W2TiSiC4 (P3m1)

The starting structure is that of SiC (P6_3mc), with 1/2 of the Si replaced by W and 1/4 of the Si replaced by Ti in one ordered arrangement.

Method
The geometry is from r2SCAN (our DFT code, 500 eV cutoff) under symmetry constraints. Single-point runs followed with the hybrid HSE06 (our DFT code). Values from PBEsol (our DFT code) and the machine-learned potential PET-MAD-S 1.6 follow a separate relaxation.

Computing times, on virtual CPUs of a shared AMD EPYC server
Method | k-points | One run
r2SCAN (our DFT code) | 13×13×3 | 45 s on 1 CPU
r2SCAN (VASP) | 13×13×3 | not given
PBEsol (our DFT code) | 13×13×3 | 24 s on 1 CPU
r2SCAN+SOC (our DFT code) | 13×13×3 | 1.9 min on 1 CPU
HSE06 (our DFT code) | 12×12×3 | 60 s on 4 CPUs
PET-MAD-S 1.6 | n/a | under 1 s on 1 CPU
One run is the wall time to compute the 8-atom cell from scratch, at fixed geometry with those k-points, plus any analysis of its bands, orbitals and charges, which differs between methods.

The formation energy's elemental references include diamond-cubic C. HSE06 tends to make a metal's bands too wide and its moments too large, so a GGA is often nearer to measurement. The density of states is a broadened average over interpolated bands, and can be 20% or more from the value at the Fermi level itself.

Structure
The crystal is trigonal (P3m1). Its primitive cell in POSCAR format:
W2TiSiC4
1.0
3.2031 0 0
-1.6016 2.774 0
0 0 11.0106
C Si Ti W
4 1 1 2
Direct
0.6667 0.3333 0.7476
0.3333 0.6667 0.265
0 0 0.4874
0 0 0.0086
0.3333 0.6667 0.4452
0 0 0.684
0.6667 0.3333 0.9266
0 0 0.1876

Properties
Property | r2SCAN | HSE06 | PBEsol | PET-MAD-S 1.6
Formation energy (eV/atom) | 0.118 | n/a | 0.216 | 0.104
Volume per atom (Å³) | 12.23 | n/a | 12.07 | 12.18
Bulk modulus (GPa) | n/a | n/a | 219 | 204
Density of states at E_F (states/eV per atom) | 0.46 | 0.38 | 0.46 | n/a
Shear modulus (GPa) | n/a | n/a | 61 | 72
Debye temperature from elasticity (K) | n/a | n/a | 394 | 426
Highest phonon at Γ (cm⁻¹) | n/a | n/a | 745 | 767

It has no band gap in r2SCAN, and the states at the Fermi level are mainly W d. It has none in HSE06 either.

Stability
At 0 K, PBEsol finds no imaginary vibration at the zone centre. In r2SCAN it is unstable against its elements.